Crystal record: Li2MnGe2 (Imma)

The starting structure is that of Li2CuSn2 (I41/amd), with Cu replaced by Mn, and Sn replaced by Ge.

Method
VASP relaxed the atoms and the lattice in PBE, with PBE PAW potentials (Li_sv, Mn_pv, Ge_d), a 520 eV cutoff, Gaussian smearing of 0.1 eV and 7×7×2 k-points along the computed cell's own vectors. The spins are collinear and spin–orbit coupling is left out, so no moment has an orbital part. An atom's moment is the part within a sphere round it, so the atoms' moments needn't add up to the cell's. In a test, such moments on V to Ni lay typically 0.2 to 0.4 μB from measured ordered moments. In a test, a search of spin orders like the one below ended with antiparallel spins for three in four known antiferromagnets, and with parallel ones for seven in eight ferromagnets.

Computing times, on virtual CPUs of a shared Intel Xeon server
Method | k-points | Work | Runs | Total CPU time
PBE (VASP) | 7×7×2 | 1 cell of 20 atoms, relaxed | 10 | 4.7 h
A total includes any relaxation, mostly from another method's geometry, and further runs for band edges, spin states, other properties or references, whose cells and meshes can differ.

The relaxed crystal lies within 0.1 Å of the higher symmetry I41/amd. In a test of crystals so near a higher symmetry, about one in twenty had stopped over 1 meV per atom short of its minimum. The PBE formation energy is against the pure elements, each relaxed by the same method, and has no fitted corrections. In a test on known compounds, such values lay typically 0.05 eV per atom from measured enthalpies, and over 0.18 in one case of ten. It doesn't show whether the crystal is stable against other compounds.

Structure
The crystal is orthorhombic (Imma). Its 20-atom cell in extended XYZ format, in Å:
20
Lattice="0 -4.1262 0 -4.1411 0 0 0 0 -18.9825" pbc="T T T"
Li 0 0 -3.129
Li -2.071 0 -7.88
Li -2.071 0 -1.617
Li -2.071 -2.063 -6.357
Li -2.071 -2.063 -12.62
Li 0 -2.063 -17.371
Li 0 -2.063 -11.108
Li 0 0 -15.849
Mn -2.071 0 -4.749
Mn 0 0 -18.98
Mn 0 -2.063 -14.24
Mn -2.071 -2.063 -9.488
Ge -2.071 -2.063 -3.356
Ge 0 -2.063 -8.078
Ge 0 -2.063 -1.39
Ge 0 0 -6.159
Ge 0 0 -12.847
Ge -2.071 0 -17.57
Ge -2.071 0 -10.881
Ge -2.071 -2.063 -15.65

Spin moments in μB, in the same order of atoms:
PBE: 0.00 0.00 0.00 0.00 0.00 0.00 0.00 0.00 3.23 3.23 −3.23 −3.23 −0.07 0.10 −0.07 −0.10 0.07 −0.10 0.07 0.10

Results
Net spin moment of the 20-atom cell: PBE gives 0.00 μB
Formation energy: PBE gives −0.101 eV/atom
Volume: PBE gives 16.22 Å³ per atom

In PBE the state given has antiparallel spins that cancel, and no gap or one of under 0.1 eV. Its spins started with sizes of 4 μB on Mn. The cell was doubled to hold this order. The crystal was first relaxed from a start with parallel spins, and two other patterns of signs were then tried at that geometry. The lower lay 11 meV per atom of Mn below the first state, so it was relaxed in its turn and is the one given. The first had parallel spins, with a net moment of 12.22 μB for this cell. An order that wasn't tried may lie lower. The relaxation kept the symmetry of the atoms and their starting spins. Any distortions of under 0.02 Å were then averaged out. The crystal started in the space group I41/amd and ended in Imma. That change may belong to this one state at 0 K, and need not be seen in a sample.